Computed properties of HfZrTiS2Se4 (Cm)

This crystal was derived from Hf2TiS2Se4 (C2/m; itself made from HfSe2 by substitution) by replacing 50% of the Hf by Zr in an ordered pattern.

How was it computed?
Our DFT code relaxed the cell in r2SCAN+D3(BJ), with our DFT code's soft PAW datasets, plane waves to 500 eV, Gaussian smearing of 0.1 eV. That geometry also served for the hybrid HSE06+D3(BJ) (VASP). A copy was also relaxed with rVV10 (our DFT code).

Computing times, on virtual CPUs of a shared AMD EPYC server
Method | k-points | One run
r2SCAN+D3(BJ) (our DFT code) | 8×5×8 | 4.1 min on 1 CPU
rVV10 (our DFT code) | 8×5×8 | 2.6 min on 1 CPU
r2SCAN+rVV10 (VASP) | 8×5×8 | not given
HSE06+D3(BJ) (VASP) | 4×3×4 | not given
PBEsol+DMFT (w2dynamics) | 10×6×10 | not given
One run is the wall time to compute the 9-atom cell from scratch, at fixed geometry with those k-points, plus any analysis of its bands, orbitals and charges, which differs between methods. Semilocal runs correct the energies, forces and stresses of HSE06+D3(BJ) (VASP) for a coarse k-mesh, and a single run's time leaves them out. DMFT's k-points and times are for primitive cells, which can have fewer atoms, and one run covers its bands and all the iterations of its loop.

The formation energy's elemental references include the S8 molecule. The HSE06+D3(BJ) k-mesh is coarse, which can put its gap about 0.05 eV off.

Where are the atoms?
The crystal is monoclinic (Cm). Its primitive cell in POSCAR format:
HfZrTiS2Se4
1.0
0 3.6608 0
-0.0065 0 6.0357
9.5099 -1.8304 -0.01
S Ti Se Zr Hf
2 1 4 1 1
Direct
0.7793 0.2382 0.5586
0.2232 0.7611 0.4465
0.9994 0.9998 0.9988
0.1074 0.2586 0.2148
0.5515 0.7485 0.1031
0.4478 0.2503 0.8956
0.8918 0.7435 0.7837
0.6669 0.9963 0.3339
0.3326 0.0037 0.6651

What does the calculation predict?
Property | r2SCAN+D3(BJ) | HSE06+D3(BJ) | rVV10
Band gap (eV) | 0.37 | 0.85 | 0.09
Formation energy (eV/atom) | −1.570 | n/a | −1.346
Volume per atom (Å³) | 23.35 | n/a | 23.88

In r2SCAN+D3(BJ) the gap is indirect; the valence edge is mainly Se p; the conduction edge is mainly Ti d. Dynamical mean-field theory (PBEsol+DMFT in w2dynamics; U = 3.7 eV and J = 0.57 eV on Ti d; a static U of 3 eV on S p and 3 eV on Se p) describes the paramagnet at 600 K. Such results depend on U and J, and a gap is typically 0.6 eV off. The paramagnet is an insulator, whose states are 4% Ti d just below the gap and 62% just above. It has a gap of about 0.3 eV and no large unscreened d moment.

What is known of its stability?
At 0 K, r2SCAN+D3(BJ) finds no imaginary vibration at the zone centre, though rVV10 finds it unstable, with imaginary vibration at the zone centre (down to 76i cm⁻¹).